Crystal record: AgCu2Sn (Pm)

The starting structure is that of Cu3Sn (Pmmn), with 1/3 of the Cu replaced by Ag in one ordered arrangement.

LDA: plane-wave DFT (GPAW), gave the structure
PET-MAD-S 1.6: machine-learned potential, relaxed for itself
r2SCAN: meta-GGA DFT (VASP), relaxed for itself

Computing times, on virtual CPUs of a shared server
Method | k-points | One run
LDA (GPAW) | 8×8×6 | 3.1 min on 6 CPUs
r2SCAN (VASP) | 8×8×6 | not given
PET-MAD-S 1.6 | n/a | under 1 s on 1 CPU
One run is the wall time to compute the 8-atom cell from scratch, at fixed geometry with those k-points, plus any analysis of its bands, orbitals and charges, which differs between methods.

The density of states is a broadened average over interpolated bands, and can be 20% or more from the value at the Fermi level itself. The k-mesh alone can make changes of about 3% in the density of states, so its trend here is hardly resolved.

The crystal is monoclinic, Pm (No. 6), with a = 4.793 Å, b = 4.323 Å, c = 5.732 Å, β = 91.2°. Its sites are Cu 1a (0.855, 0, 0.272), 1b (0.156, 1/2, 0.265), 1a (0.826, 0, 0.730), 1a (0.326, 0, 0.491); Ag 1b (0.694, 1/2, 0.000), 1b (0.169, 1/2, 0.738); Sn 1b (0.661, 1/2, 0.487), 1a (0.312, 0, 0.016).

Formation energy (eV/atom): LDA gives 0.025, PET-MAD-S 1.6 gives 0.085
Volume per atom (Å³): LDA gives 14.84, PET-MAD-S 1.6 gives 15.73, r2SCAN gives 15.80
Bulk modulus (GPa): PET-MAD-S 1.6 gives 100
Density of states at E_F (states/eV per atom): LDA gives 0.24, r2SCAN gives 0.23

It has no band gap in LDA.

At 0 K, PET-MAD-S 1.6 finds no imaginary vibration in a supercell of 64 atoms. In LDA it is unstable against its elements.